Relaxed structures: Pd6NiCu

In Pd6NiCu, one Ni atom in 4 was replaced by Al, Fe or Ir. All runs used one cell of 32 atoms, in which the atoms and the lattice relaxed.

Al substituting for Ni in Pd6NiCu (P4/mmm), 1 in 4, spin-polarized, relaxed in r2SCAN:
{"group": "I4/mmm", "cell": {"a": 7.686, "c": 15.323}, "sites": [["Al", "2a", 0, 0, 0], ["Cu", "4d", 0, 0.5, 0.25], ["Cu", "4e", 0, 0, 0.2505], ["Ni", "2b", 0, 0, 0.5], ["Ni", "4c", 0, 0.5, 0], ["Pd", "8f", 0.25, 0.25, 0.25], ["Pd", "8h", 0.2485, 0.2485, 0], ["Pd", "16n", 0, 0.2495, 0.3764], ["Pd", "16n", 0, 0.2506, 0.1246]]}

Al substituting for Ni in Pd6NiCu (P4/mmm), 1 in 4, spin-polarized, relaxed in PBEsol:
{"group": "I4/mmm", "cell": {"a": 7.613, "c": 15.232}, "sites": [["Al", "2a", 0, 0, 0], ["Cu", "4d", 0, 0.5, 0.25], ["Cu", "4e", 0, 0, 0.2502], ["Ni", "2b", 0, 0, 0.5], ["Ni", "4c", 0, 0.5, 0], ["Pd", "8f", 0.25, 0.25, 0.25], ["Pd", "8h", 0.2493, 0.2493, 0.5], ["Pd", "16n", 0, 0.25, 0.3757], ["Pd", "16n", 0, 0.2504, 0.1244]]}

Fe substituting for Ni in Pd6NiCu (P4/mmm), 1 in 4, spin-polarized, relaxed in r2SCAN:
{"group": "I4/mmm", "cell": {"a": 7.684, "c": 15.321}, "sites": [["Cu", "4d", 0, 0.5, 0.25], ["Cu", "4e", 0, 0, 0.2504], ["Fe", "2a", 0, 0, 0], ["Ni", "2b", 0, 0, 0.5], ["Ni", "4c", 0, 0.5, 0], ["Pd", "8f", 0.25, 0.25, 0.25], ["Pd", "8h", 0.2483, 0.2483, 0], ["Pd", "16n", 0, 0.2497, 0.3766], ["Pd", "16n", 0, 0.2505, 0.1245]]}

Fe substituting for Ni in Pd6NiCu (P4/mmm), 1 in 4, spin-polarized, relaxed in PBEsol:
{"group": "I4/mmm", "cell": {"a": 7.608, "c": 15.222}, "sites": [["Cu", "4d", 0, 0.5, 0.25], ["Cu", "4e", 0, 0, 0.2504], ["Fe", "2a", 0, 0, 0], ["Ni", "2b", 0, 0, 0.5], ["Ni", "4c", 0, 0.5, 0], ["Pd", "8f", 0.25, 0.25, 0.25], ["Pd", "8h", 0.2493, 0.2493, 0], ["Pd", "16n", 0, 0.25, 0.1244], ["Pd", "16n", 0, 0.2501, 0.3762]]}

Ir substituting for Ni in Pd6NiCu (P4/mmm), 1 in 4, spin-polarized, relaxed in r2SCAN:
{"group": "I4/mmm", "cell": {"a": 7.699, "c": 15.323}, "sites": [["Cu", "4d", 0, 0.5, 0.25], ["Cu", "4e", 0, 0, 0.2506], ["Ir", "2a", 0, 0, 0], ["Ni", "2b", 0, 0, 0.5], ["Ni", "4c", 0, 0.5, 0], ["Pd", "8f", 0.25, 0.25, 0.25], ["Pd", "8h", 0.2497, 0.2497, 0], ["Pd", "16n", 0, 0.2491, 0.3763], ["Pd", "16n", 0, 0.2518, 0.1252]]}

Ir substituting for Ni in Pd6NiCu (P4/mmm), 1 in 4, spin-polarized, relaxed in PBEsol:
{"group": "I4/mmm", "cell": {"a": 7.627, "c": 15.224}, "sites": [["Cu", "4d", 0, 0.5, 0.25], ["Cu", "4e", 0, 0, 0.2504], ["Ir", "2a", 0, 0, 0], ["Ni", "2b", 0, 0, 0.5], ["Ni", "4c", 0, 0.5, 0], ["Pd", "8f", 0.25, 0.25, 0.25], ["Pd", "8h", 0.2491, 0.2491, 0.5], ["Pd", "16n", 0, 0.2493, 0.3758], ["Pd", "16n", 0, 0.2514, 0.125]]}
